Trigonal HfTi4VN6 from first principles

The starting structure is that of TiN (Fm-3m), with 1/6 of the Ti replaced by Hf and 1/6 of the Ti replaced by V in one ordered arrangement.

The geometry is from r2SCAN (VASP, 520 eV cutoff) under symmetry constraints. Values from the machine-learned potential PET-MAD-S 1.6 and LDA (GPAW) follow a separate relaxation.

Computing times, on virtual CPUs of a shared Intel Xeon server
Method | k-points | One run
r2SCAN (VASP) | 12×12×2 | not given
r2SCAN (GPAW) | 12×12×2 | 5.2 min on 8 CPUs
LDA (GPAW) | 12×12×2 | 2.2 min on 8 CPUs
rSCAN (GPAW) | 12×12×2 | 7 min on 8 CPUs
PET-MAD-S 1.6 | n/a | under 1 s on 1 CPU
One run is the wall time to compute the 12-atom cell from scratch, at fixed geometry with those k-points, plus any analysis of its bands, orbitals and charges, which differs between methods.

The density of states is a broadened average over interpolated bands, and can be 20% or more from the value at the Fermi level itself.

data_HfTi4VN6
_symmetry_space_group_name_H-M 'P3m1'
_symmetry_Int_Tables_number 156
_cell_length_a 3.025
_cell_length_b 3.025
_cell_length_c 14.729
_cell_angle_alpha 90
_cell_angle_beta 90
_cell_angle_gamma 120
loop_
_atom_site_label
_atom_site_fract_x
_atom_site_fract_y
_atom_site_fract_z
N1 0.6667 0.3333 0.0907
N2 0 0 0.2488
N3 0.3333 0.6667 0.4122
N4 0.6667 0.3333 0.5778
N5 0 0 0.7441
N6 0.3333 0.6667 0.9261
Ti1 0 0 0.0109
Ti2 0.6667 0.3333 0.3294
Ti3 0 0 0.4961
Ti4 0.3333 0.6667 0.6596
V1 0.3333 0.6667 0.1695
Hf1 0.6667 0.3333 0.8347

At 0 K, PET-MAD-S 1.6 finds it unstable, with imaginary vibration in a supercell of 48 atoms (down to 180i cm⁻¹).

Method | Formation energy (eV/atom) | Bulk modulus (GPa) | Density of states within 0.4 eV of E_F (states/eV per atom)
r2SCAN | −1.825 | n/a | 0.48
PET-MAD-S 1.6 | −1.837 | 254 | n/a
LDA | −1.990 | n/a | 0.46